Crystal record: Ga4AlP2As3 (I-4m2)

This crystal was modelled from In4AlP2As3 (I-4m2; itself made from InAs by substitution) by replacing In by Ga.

How was it computed?
We optimised the atoms and lattice with plane-wave PBEsol, keeping the symmetry. We then ran the hybrid HSEsol on the result. For comparison we relaxed it with the machine-learned potential PET-OMat-S.

Computing times, on virtual CPUs of a shared Intel Xeon (Granite Rapids) server
Method | k-points | One run
PBEsol | 8×8×8 | 2.8 min on 1 CPU
r2SCAN | 8×8×8 | 2.5 min on 2 CPUs
HSEsol | 4×4×4 | 95 s on 6 CPUs
PET-OMat-S | n/a | under 1 s on 1 CPU
One run is the wall time to compute the 10-atom cell from scratch, at fixed geometry with those k-points, plus any analysis of its bands, orbitals and charges, which differs between methods.

The formation energy's elemental references include orthorhombic P.

What does the calculation predict?
Band gap (eV): PBEsol gives 1.18, HSEsol gives 1.98
Formation energy (eV/atom): PBEsol gives −0.369, PET-OMat-S gives −0.389
Volume per atom (Å³): PBEsol gives 21.64, PET-OMat-S gives 22.54
Bulk modulus (GPa): PET-OMat-S gives 66
Harmonic-mean electron mass (m_e): PBEsol gives 0.077
Harmonic-mean hole mass (m_e): PBEsol gives 0.16

In PBEsol the gap is direct; the valence edge is mainly As p and P p; the conduction edge is mainly Ga s and As s. r2SCAN in a DFT program disagrees on the formation energy, giving −0.512 eV/atom.

What is known of its stability?
At 0 K, PET-OMat-S finds no imaginary vibration in a supercell of 40 atoms.

Where are the atoms?
data_Ga4AlP2As3
_symmetry_space_group_name_H-M 'I-4m2'
_symmetry_Int_Tables_number 119
_cell_length_a 3.94
_cell_length_b 3.94
_cell_length_c 27.883
_cell_angle_alpha 90
_cell_angle_beta 90
_cell_angle_gamma 90
loop_
_atom_site_label
_atom_site_fract_x
_atom_site_fract_y
_atom_site_fract_z
Al1 0.5 0 0.25
P1 0 0 0.0991
As1 0 0 0.3016
As2 0 0 0.5
Ga1 0 0.5 0.1468
Ga2 0.5 0 0.0513